Relaxed structures: WPd4

In WPd4, a fraction x of the Pd atoms was replaced by Ni. Every composition used one cell of 5 atoms with 4 of these sites, and the atoms and the lattice relaxed.

WPd4 (I4/m), relaxed in rMS-RPBEl (VASP):
{"group": "I4/m", "cell": {"a": 6.192, "c": 3.835}, "sites": [["Pd", "8h", 0.1021, 0.706, 0.5], ["W", "2a", 0, 0, 0]]}

WNiPd3 (Cm), relaxed in PBEsol (our DFT code):
{"group": "Cm", "cell": {"a": 8.532, "b": 3.732, "c": 6.07, "beta": 134.47}, "sites": [["Ni", "2a", 0.2108, 0, 0.8127], ["Pd", "2a", 0.0999, 0.5, 0.4004], ["Pd", "2a", 0.2947, 0.5, 0.1863], ["Pd", "2a", 0.4018, 0, 0.6082], ["W", "2a", 0.4929, 0.5, 0.9924]]}

WNi2Pd2 (Cm), relaxed in PBEsol (our DFT code):
{"group": "Cm", "cell": {"a": 8.398, "b": 3.661, "c": 5.904, "beta": 134.28}, "sites": [["Ni", "2a", 0.2032, 0, 0.6034], ["Ni", "2a", 0.4018, 0, 0.1918], ["Pd", "2a", 0.1051, 0.5, 0.8011], ["Pd", "2a", 0.2949, 0.5, 0.399], ["W", "2a", 0.495, 0.5, 0.0046]]}

WNi2Pd2 (Cm), relaxed in rMS-RPBEl (VASP):
{"group": "Cm", "cell": {"a": 8.421, "b": 3.68, "c": 5.922, "beta": 134.28}, "sites": [["Ni", "2a", 0.2039, 0, 0.6044], ["Ni", "2a", 0.4015, 0, 0.1915], ["Pd", "2a", 0.1051, 0.5, 0.8011], ["Pd", "2a", 0.2944, 0.5, 0.3988], ["W", "2a", 0.4952, 0.5, 0.0042]]}

WNi2Pd2 (Cm), relaxed in r2SCAN+rVV10 (our DFT code):
{"group": "Cm", "cell": {"a": 8.426, "b": 3.652, "c": 5.916, "beta": 134.26}, "sites": [["Ni", "2a", 0.2034, 0, 0.6039], ["Ni", "2a", 0.4027, 0, 0.1922], ["Pd", "2a", 0.105, 0.5, 0.8009], ["Pd", "2a", 0.2948, 0.5, 0.3987], ["W", "2a", 0.494, 0.5, 0.0043]]}

WNi2Pd2 (Cm), relaxed in HSE06 (our DFT code):
{"group": "Cm", "cell": {"a": 8.484, "b": 3.632, "c": 5.955, "beta": 134.42}, "sites": [["Ni", "2a", 0.206, 0, 0.6072], ["Ni", "2a", 0.4045, 0, 0.1916], ["Pd", "2a", 0.1053, 0.5, 0.8027], ["Pd", "2a", 0.2931, 0.5, 0.397], ["W", "2a", 0.4912, 0.5, 0.0015]]}

WNi3Pd (Cm), relaxed in PBEsol (our DFT code):
{"group": "Cm", "cell": {"a": 8.113, "b": 3.585, "c": 5.788, "beta": 133.77}, "sites": [["Ni", "2a", 0.1053, 0.5, 0.8136], ["Ni", "2a", 0.2958, 0.5, 0.3893], ["Ni", "2a", 0.394, 0, 0.1947], ["Pd", "2a", 0.1971, 0, 0.598], ["W", "2a", 0.0077, 0, 0.0045]]}

WNi4 (I4/m), relaxed in rMS-RPBEl (VASP):
{"group": "I4/m", "cell": {"a": 5.678, "c": 3.533}, "sites": [["Ni", "8h", 0.0995, 0.6993, 0.5], ["W", "2a", 0, 0, 0]]}
